Relaxed structures: In2B2As3Sb

One point defect at a time was put into In2B2As3Sb: In vacancy (next to 2 As and 2 Sb); In-on-Sb antisite. The perfect cell has 48 atoms. Its lattice was held, and the atoms relaxed.

In2B2As3Sb (Cm), relaxed in PBEsol:
{"group": "Cm", "cell": {"a": 12.894, "b": 3.719, "c": 7.079, "beta": 99.06}, "sites": [["As", "2a", 0.0155, 0, 0.9747], ["As", "2a", 0.2242, 0.5, 0.1933], ["As", "2a", 0.4857, 0, 0.5547], ["B", "2a", 0.1787, 0, 0.0466], ["B", "2a", 0.4556, 0, 0.8351], ["In", "2a", 0.1839, 0.5, 0.5416], ["In", "2a", 0.4304, 0.5, 0.3001], ["Sb", "2a", 0.276, 0, 0.8039]]}

A neutral In vacancy (next to 2 As and 2 Sb) in In2B2As3Sb (Cm), 48-atom cell, relaxed in r2SCAN:
47
Lattice="5.3312 5.7229 6.9712 5.3312 -5.7229 6.9712 7.6125 5.7229 -6.9031" pbc="T T T"
In 9.386 3.811 -3.191
In 9.386 7.635 -3.191
As 6.809 3.86 -3.085
Sb 10.306 5.723 -1.362
Sb 10.249 1.931 -1.32
B 6.052 3.863 -1.12
As 6.646 1.921 -0.132
As 6.731 5.723 -0.118
B 2.251 0 0.296
B 8.702 1.853 0.367
B 8.759 5.723 0.378
As 2.771 1.909 1.303
As 9.149 3.779 1.397
As 9.149 7.667 1.397
As 8.892 0 1.567
In 11.459 0 2.147
In 5.291 -1.739 2.223
In 5.291 1.739 2.223
In 11.682 3.788 2.176
In 11.682 7.658 2.176
In 8.237 3.603 3.834
As 5.653 3.774 3.849
As 12.14 1.863 3.887
As 12.108 5.723 3.885
In 14.675 5.723 3.894
As 6.12 0 3.988
Sb 9.09 -1.5 5.521
Sb 9.09 1.5 5.521
Sb 9.068 5.723 5.503
Sb 15.58 3.792 5.652
B 4.946 -3.817 5.815
B 4.995 0 5.753
B 4.946 3.817 5.815
B 11.357 5.723 5.841
B 11.383 1.86 5.851
As 5.57 -1.896 6.824
As 5.57 1.896 6.824
As 11.978 3.802 6.839
As 5.522 5.723 6.838
B 7.627 -1.848 7.301
B 7.627 1.848 7.301
B 14.034 3.87 7.338
As 8.102 3.814 8.274
As 8.029 0 8.407
In 10.598 0 9.134
As 10.984 1.948 10.82
In 13.569 2.12 10.805

A neutral In vacancy (next to 2 As and 2 Sb) in In2B2As3Sb (Cm), 48-atom cell, relaxed in PBEsol:
47
Lattice="5.3028 5.5788 7.0128 5.3028 -5.5788 7.0128 7.5914 5.5788 -6.9592" pbc="T T T"
In 9.344 3.729 -3.254
In 9.344 7.429 -3.254
As 6.775 3.771 -3.08
Sb 10.293 5.579 -1.355
Sb 10.209 1.893 -1.322
B 6.019 3.749 -1.12
As 6.62 1.87 -0.147
As 6.698 5.579 -0.137
B 2.239 0 0.295
B 8.661 1.812 0.36
B 8.725 5.579 0.369
As 2.77 1.847 1.301
As 9.11 3.685 1.386
As 9.11 7.472 1.386
As 8.827 0 1.566
In 11.395 0 2.139
In 5.293 -1.657 2.226
In 5.293 1.657 2.226
In 11.645 3.683 2.166
In 11.645 7.475 2.166
In 8.18 3.52 3.823
As 12.078 1.808 3.933
As 5.596 3.671 3.884
As 12.05 5.579 3.918
In 14.617 5.579 3.864
As 6.181 0 4.066
Sb 9.042 -1.487 5.548
Sb 9.042 1.487 5.548
Sb 9.027 5.579 5.541
Sb 15.511 3.686 5.691
B 5 0 5.806
B 4.916 -3.718 5.859
B 11.322 1.83 5.892
B 4.916 3.718 5.859
B 11.307 5.579 5.877
As 5.549 -1.855 6.863
As 5.549 1.855 6.863
As 11.923 3.709 6.865
As 5.488 5.579 6.874
B 7.599 -1.829 7.337
B 7.599 1.829 7.337
B 13.964 3.767 7.373
As 8.072 3.732 8.314
As 7.997 0 8.422
In 10.551 0 9.164
In 13.483 2.059 10.836
As 10.898 1.907 10.897

A neutral In-on-Sb antisite in In2B2As3Sb (Cm), 48-atom cell, relaxed in r2SCAN (doubtful: the result may have an error that comes from the set-up or the analysis):
48
Lattice="5.3312 5.7229 6.9712 5.3312 -5.7229 6.9712 7.6125 5.7229 -6.9031" pbc="T T T"
In 9.354 4.204 -3.169
In 9.354 7.242 -3.169
As 6.796 3.814 -3.091
Sb 10.235 2.123 -1.409
B 6.069 3.825 -1.126
In 10.407 5.723 -0.975
As 6.685 1.921 -0.141
As 6.666 5.723 -0.108
B 2.261 0 0.274
B 8.729 1.955 0.335
B 8.657 5.723 0.44
As 9.172 0 1.298
As 2.684 1.889 1.34
As 9.131 3.814 1.438
As 9.131 7.632 1.438
In 5.209 1.888 2.133
In 11.655 0 2.159
In 11.705 3.822 2.165
In 11.705 7.624 2.165
In 8.283 0 3.754
As 5.655 3.806 3.849
As 5.716 0 3.86
As 12.127 1.909 3.88
In 8.227 3.773 3.854
As 12.169 5.723 3.889
In 14.753 5.723 3.936
In 8.227 7.672 3.854
Sb 9.119 5.723 5.55
Sb 9.119 -1.873 5.606
Sb 9.119 1.873 5.606
Sb 15.566 3.599 5.562
B 4.923 -3.772 5.805
B 5.04 0 5.832
B 11.4 1.898 5.845
B 4.923 3.772 5.805
B 11.405 5.723 5.83
As 5.604 -1.896 6.81
As 5.604 1.896 6.81
As 12.017 3.802 6.83
As 5.522 5.723 6.785
B 7.619 -1.91 7.331
B 7.619 1.91 7.331
B 14.06 3.768 7.306
As 8.015 3.834 8.311
As 7.99 0 8.383
In 10.519 0 9.113
In 10.54 3.835 9.105
As 10.987 1.917 10.82

A neutral In-on-Sb antisite in In2B2As3Sb (Cm), 48-atom cell, relaxed in PBEsol (doubtful: the result may have an error that comes from the set-up or the analysis):
48
Lattice="5.3028 5.5788 7.0128 5.3028 -5.5788 7.0128 7.5914 5.5788 -6.9592" pbc="T T T"
In 9.307 4.094 -3.224
In 9.307 7.063 -3.224
As 6.757 3.698 -3.093
Sb 10.206 2.087 -1.409
B 6.05 3.726 -1.128
In 10.365 5.579 -0.997
As 6.664 1.868 -0.151
As 6.646 5.579 -0.125
B 2.245 0 0.272
B 8.698 1.899 0.325
B 8.623 5.579 0.433
As 9.153 0 1.284
As 2.67 1.842 1.338
As 9.095 3.72 1.424
As 9.095 7.437 1.424
In 5.196 1.842 2.127
In 11.667 3.739 2.141
In 11.667 7.419 2.141
In 11.634 0 2.163
In 8.247 0 3.734
In 8.18 3.672 3.843
In 8.18 7.486 3.843
As 5.687 0 3.902
As 12.06 1.881 3.92
As 5.615 3.715 3.898
As 12.114 5.579 3.931
In 14.693 5.579 3.933
Sb 15.508 3.492 5.604
Sb 9.081 5.579 5.599
Sb 9.083 -1.819 5.66
Sb 9.083 1.819 5.66
B 4.898 -3.683 5.854
B 5.015 0 5.866
B 11.353 1.852 5.885
B 4.898 3.683 5.854
B 11.357 5.579 5.871
As 5.576 -1.849 6.838
As 5.576 1.849 6.838
As 5.491 5.579 6.824
As 11.967 3.711 6.861
B 14.001 3.68 7.337
B 7.577 -1.859 7.371
B 7.577 1.859 7.371
As 7.945 0 8.426
As 7.973 3.737 8.35
In 10.477 0 9.142
In 10.499 3.737 9.14
As 10.918 1.864 10.911
